Relaxed structures: Mn3Fe2RuAs3

A uniaxial stress strained Mn3Fe2RuAs3 along [100]. Positive strain is tensile. Indices refer to the conventional cell of the ordered crystal (Amm2). On the hexagonal axes of the simpler crystal in which Ru and Fe aren't told apart, [100] is of the type <0001>. The atoms and the rest of the lattice relaxed, so that the only stress is the imposed one.

Mn3Fe2RuAs3 (Amm2), -0.8% uniaxial strain along [100], spin-polarized, relaxed in PBE (GPAW):
{"group": "Amm2", "cell": {"a": 3.434, "b": 11.058, "c": 6.49}, "sites": [["As", "2b", 0.5, 0, 0.995], ["As", "4d", 0, 0.1678, 0.5026], ["Fe", "4d", 0, 0.1296, 0.8696], ["Mn", "2b", 0.5, 0, 0.6086], ["Mn", "4e", 0.5, 0.2059, 0.1968], ["Ru", "2a", 0, 0, 0.2585]]}

Mn3Fe2RuAs3 (Amm2), +0.8% uniaxial strain along [100], spin-polarized, relaxed in PBE (GPAW):
{"group": "Amm2", "cell": {"a": 3.49, "b": 10.975, "c": 6.448}, "sites": [["As", "2b", 0.5, 0, 0.9946], ["As", "4d", 0, 0.1682, 0.5031], ["Fe", "4d", 0, 0.1287, 0.8697], ["Mn", "2b", 0.5, 0, 0.6055], ["Mn", "4e", 0.5, 0.2063, 0.199], ["Ru", "2a", 0, 0, 0.2563]]}

Mn3Fe2RuAs3 (Amm2), +1.6% uniaxial strain along [100], spin-polarized, relaxed in PBE (GPAW) (doubtful):
{"group": "Amm2", "cell": {"a": 3.517, "b": 10.933, "c": 6.43}, "sites": [["As", "2b", 0.5, 0, 0.9943], ["As", "4d", 0, 0.1685, 0.5034], ["Fe", "4d", 0, 0.1283, 0.8697], ["Mn", "2b", 0.5, 0, 0.6037], ["Mn", "4e", 0.5, 0.2065, 0.2002], ["Ru", "2a", 0, 0, 0.2554]]}

Mn3Fe2RuAs3 (Amm2), +1.6% uniaxial strain along [100], other dimensions held, spin-polarized, relaxed in PBE (GPAW):
{"group": "Amm2", "cell": {"a": 3.517, "b": 11.017, "c": 6.468}, "sites": [["As", "2b", 0.5, 0, 0.9951], ["As", "4d", 0, 0.1682, 0.5029], ["Fe", "4d", 0, 0.1286, 0.8698], ["Mn", "2b", 0.5, 0, 0.6054], ["Mn", "4e", 0.5, 0.2064, 0.199], ["Ru", "2a", 0, 0, 0.2561]]}
